Relaxed structures: SnSi2Ge3

Films of SnSi2Ge3 with (11-20) faces were cut to different thicknesses. Hydrogen caps every broken bond. Indices refer to the conventional cell of the ordered crystal (P3m1). On the cubic axes of the simpler crystal in which Si and Sn aren't told apart, (11-20) is of the type {110}. The in-plane lattice was held at the bulk's, and all atoms relaxed.

The (11-20) surface of SnSi2Ge3 (P3m1), 4.0 Å film, hydrogen-capped, relaxed in LDA:
24
Lattice="9.8626 0 0 0 6.9581 0 0 0 17.7837" pbc="T T F"
H 9.34 2.495 6.465
H 9.382 6.675 6.625
H 2.888 0.502 6.749
H 6.262 1.867 6.738
H 3.136 4.078 6.67
H 5.957 5.236 6.686
Sn 9.847 3.436 7.816
Ge 8.894 5.834 7.824
Si 6.534 5.865 7.924
Ge 5.75 1.148 8.006
Si 3.379 1.19 7.993
Ge 2.579 3.422 7.953
Ge 5.75 4.627 9.778
Si 3.379 4.669 9.791
Ge 2.579 6.901 9.831
Si 6.534 2.386 9.859
Ge 8.894 2.355 9.96
Sn 9.847 6.915 9.968
H 2.888 3.981 11.034
H 6.262 5.347 11.046
H 3.136 0.599 11.114
H 5.957 1.757 11.098
H 9.382 3.196 11.158
H 9.34 5.974 11.318

The (11-20) surface of SnSi2Ge3 (P3m1), 6.0 Å film, hydrogen-capped, relaxed in LDA:
30
Lattice="9.8626 0 0 0 6.9581 0 0 0 19.7924" pbc="T T F"
H 9.445 2.471 6.407
H 9.277 6.699 6.558
H 6.261 1.822 6.733
H 3.232 4.104 6.74
H 2.872 0.537 6.763
H 5.864 5.194 6.771
Sn 0.026 3.458 7.752
Ge 8.857 5.819 7.757
Ge 5.747 1.141 8.024
Si 3.374 1.191 8.022
Ge 2.617 3.45 8.001
Si 6.5 5.835 7.977
Si 6.555 2.357 9.896
Ge 8.926 2.381 9.896
Ge 5.768 4.632 9.896
Si 3.374 4.665 9.896
Ge 2.571 6.929 9.896
Sn 9.817 6.919 9.896
Ge 5.747 1.141 11.769
Si 3.374 1.191 11.77
Ge 2.617 3.45 11.792
Si 6.5 5.835 11.816
Sn 0.026 3.458 12.04
Ge 8.857 5.819 12.035
H 2.872 0.537 13.029
H 5.864 5.194 13.021
H 6.261 1.822 13.059
H 3.232 4.104 13.052
H 9.277 6.699 13.235
H 9.445 2.471 13.385

The (11-20) surface of SnSi2Ge3 (P3m1), 8.0 Å film, hydrogen-capped, relaxed in LDA:
36
Lattice="9.8626 0 0 0 6.9581 0 0 0 21.801" pbc="T T F"
H 9.506 2.474 6.342
H 9.216 6.702 6.503
H 2.843 0.535 6.8
H 6.285 1.821 6.77
H 3.264 4.114 6.781
H 5.832 5.182 6.808
Sn 0.031 3.465 7.703
Ge 8.845 5.815 7.715
Ge 5.741 1.132 8.044
Si 3.375 1.196 8.043
Ge 2.62 3.458 8.028
Si 6.49 5.824 8.001
Ge 8.907 2.366 9.827
Sn 9.842 6.929 9.833
Si 6.54 2.339 9.926
Ge 5.769 4.631 9.94
Si 3.368 4.657 9.943
Ge 2.594 6.942 9.933
Si 3.368 1.178 11.858
Ge 5.769 1.152 11.861
Ge 2.594 3.463 11.868
Si 6.54 5.818 11.875
Sn 9.842 3.45 11.968
Ge 8.907 5.845 11.974
Si 6.49 2.345 13.8
Ge 5.741 4.611 13.757
Si 3.375 4.675 13.758
Ge 2.62 6.937 13.773
Ge 8.845 2.336 14.086
Sn 0.031 6.944 14.098
H 3.264 0.635 15.02
H 5.832 1.703 14.993
H 2.843 4.014 15.001
H 6.285 5.3 15.031
H 9.216 3.223 15.298
H 9.506 5.953 15.459
